Crystal record: CsCuC2 (P4/mmm)

This crystal was modelled from CsAuC2 (P4/mmm) by replacing Au by Cu.

The geometry is from HSE06 (our DFT code, 420 eV cutoff) under symmetry constraints. Single-point runs followed with G0W0@HSE06 (VASP). Values from r2SCAN (our DFT code) follow a separate relaxation.

Computing times, on virtual CPUs of a shared AMD EPYC server
Method | k-points | One run
HSE06 (our DFT code) | 6×6×5 | 24 s on 2 CPUs
HSE06 (VASP) | 3×3×3 | not given
r2SCAN (our DFT code) | 6×6×5 | 18 s on 1 CPU
B3LYP+SOC (our DFT code) | 3×3×3 | 1.9 min on 1 CPU
G0W0@HSE06 (VASP) | 4×4×4 | not given
QSGW (VASP) | 2×2×2 | not given
RPA@r2SCAN (VASP) | n/a | not given
One run is the wall time to compute the 4-atom cell from scratch, at fixed geometry with those k-points, plus any analysis of its bands, orbitals and charges, which differs between methods. Semilocal runs correct the energies, forces and stresses of HSE06 (VASP) and B3LYP+SOC (our DFT code) for a coarse k-mesh, and a single run's time leaves them out. The RPA's time for a cell covers about twenty starts of its program, on the primitive cell and several k-meshes, which count as one run.

The G0W0@HSE06 gap is rough, as its basis and k-mesh aren't fully converged. The formation energy's elemental references include diamond-cubic C.

Tetragonal, P4/mmm (No. 123), with a = 4.838 Å, c = 4.953 Å
C 2h (1/2, 1/2, 0.125)
Cs 1a (0, 0, 0)
Cu 1d (1/2, 1/2, 1/2)

Cs has 8 C at 3.48 Å.

Property | Method and value
Band gap (eV) | HSE06 gives 2.92, G0W0@HSE06 gives 3.70, r2SCAN gives 1.79
Formation energy (eV/atom) | HSE06 gives 0.234, r2SCAN gives 0.172
Volume per atom (Å³) | HSE06 gives 28.98, r2SCAN gives 28.23
Harmonic-mean electron mass (m_e) | r2SCAN gives 0.445

In HSE06 the gap is nearly direct. QSGW tends to overestimate gaps. The self-consistent QSGW in the program VASP gives a band gap of 4.66 eV. HLE16 in the program VASP disagrees on the harmonic-mean electron mass, giving 0.649 m_e. LDA in the program Quantum ESPRESSO disagrees on the formation energy, giving 0.410 eV/atom. The cohesive energies that follow leave out zero-point motion and spin-orbit coupling. Auxiliary-field quantum Monte Carlo (AFQMC, in our DFT code with VASP) gives a cohesive energy of 4.66 ± 0.05 eV/atom at the HSE06 geometry, while PBEsol gives 4.98, r2SCAN gives 4.71, Hartree-Fock gives 2.94 and the RPA on Hartree-Fock's orbitals gives 4.24.

A sample of this composition has been made, with a cell that fits P42/mmc (Cremer et al., 2002).

At 0 K, HSE06 finds no imaginary vibration at the zone centre, though the machine-learned potential PET-OMat-S finds it unstable, with imaginary vibration in a supercell of 32 atoms (down to 65i cm⁻¹). In HSE06 it is unstable against its elements. The RPA's numerical error is about 5 meV per atom in a crystal with a clear gap and 15 in one without, or at times three times that, so it doesn't resolve smaller differences. In RPA@r2SCAN (VASP), at the HSE06 geometry, this crystal's formation energy from the elements is 0.182 eV/atom.